Hexagonal ZrTaSe2Te2 from first principles

This crystal was built from WMoSe2Te2 (P-6m2; itself made from WSe2 by substitution) by replacing Mo by Ta, then replacing W by Zr.

How was it computed?
Structure relaxed by rev-vdW-DF2 in the program VASP.

Computing times, on virtual CPUs of a shared server
Method | k-points | One run
rev-vdW-DF2 (VASP) | 13×13×3 | 2.5 min on 1 CPU
One run is the wall time to compute the 6-atom cell from scratch, at fixed geometry with those k-points, plus any analysis of its bands, orbitals and charges, which differs between methods.

The density of states is a broadened average over interpolated bands, and can be 20% or more from the value at the Fermi level itself.

Where are the atoms?
data_ZrTaSe2Te2
_symmetry_space_group_name_H-M 'P-6m2'
_symmetry_Int_Tables_number 187
_cell_length_a 3.593
_cell_length_b 3.593
_cell_length_c 13.736
_cell_angle_alpha 90
_cell_angle_beta 90
_cell_angle_gamma 120
loop_
_atom_site_label
_atom_site_fract_x
_atom_site_fract_y
_atom_site_fract_z
Se1 0.6667 0.3333 0.119
Ta1 0.3333 0.6667 0
Te1 0.3333 0.6667 0.3537
Zr1 0.6667 0.3333 0.5

What does the calculation predict?
Formation energy (eV/atom): rev-vdW-DF2 gives −0.718
Volume per atom (Å³): rev-vdW-DF2 gives 25.60
Density of states at E_F (states/eV per atom): rev-vdW-DF2 gives 0.83

It has no band gap in rev-vdW-DF2, and the states at the Fermi level are mainly Ta d, Te p and Zr d.